SmCoAl (Pnma)

The starting structure is that of CeIrAl (Pnma), with Ce replaced by Sm, and Ir replaced by Co.

Method
VASP relaxed the atoms and the lattice in PBE, with PBE PAW potentials (Al, Co, Sm_3), a 520 eV cutoff, Gaussian smearing of 0.1 eV and 4×7×3 k-points along the computed cell's own vectors. The spins are collinear and spin–orbit coupling is left out, so no moment has an orbital part. An atom's moment is the part within a sphere round it, so the atoms' moments needn't add up to the cell's.

Computing times, on virtual CPUs of a shared Intel Xeon server
Method | k-points | Work | Runs | Total CPU time
PBE (VASP) | 4×7×3 | 1 cell of 12 atoms, relaxed | 7 | 4.8 h
A total includes any relaxation, mostly from another method's geometry, and further runs for band edges, spin states, other properties or references, whose cells and meshes can differ.

The 4f electrons of Sm are frozen in the core, as in Sm³⁺, so no computed moment includes theirs. By Hund's rules the free ion has 0.71 μB, from spin and orbit together, and a crystal's field can lower that. The PBE formation energy is against the pure elements, each relaxed by the same method, and has no fitted corrections. In a test on known compounds, such values lay typically 0.05 eV per atom from measured enthalpies, and over 0.18 in one case of ten. It doesn't show whether the crystal is stable against other compounds.

Structure
The crystal is orthorhombic, Pnma (No. 62), with a = 6.848 Å, b = 4.058 Å, c = 8.024 Å. These and the sites are of the conventional cell, and the computed one has 12 atoms.

Element | Site | Position | Spin moment in PBE, without the 4f electrons of Sm (μB)
Al | 4c | 0.1333, 3/4, 0.4446 | 0.00
Co | 4c | 0.2274, 1/4, 0.6261 | 0.00
Sm | 4c | 0.4652, 1/4, 0.3215 | 0.00

Results
Net spin moment of the 12-atom cell, without the 4f electrons of Sm: PBE gives 0.00 μB
Formation energy: PBE gives −0.393 eV/atom
Volume: PBE gives 18.58 Å³ per atom

In PBE the state given has no atom with a moment of 0.1 μB or more, and no gap or one of under 0.1 eV. Its spins started with sizes of 2.5 μB on Co. The crystal was first relaxed from a start with parallel spins, and two other patterns of signs were then tried at that geometry. Both ended with much the same moments as the first. An order that wasn't tried may lie lower. The relaxation kept the symmetry of the atoms and their starting spins. Any distortions of under 0.02 Å were then averaged out.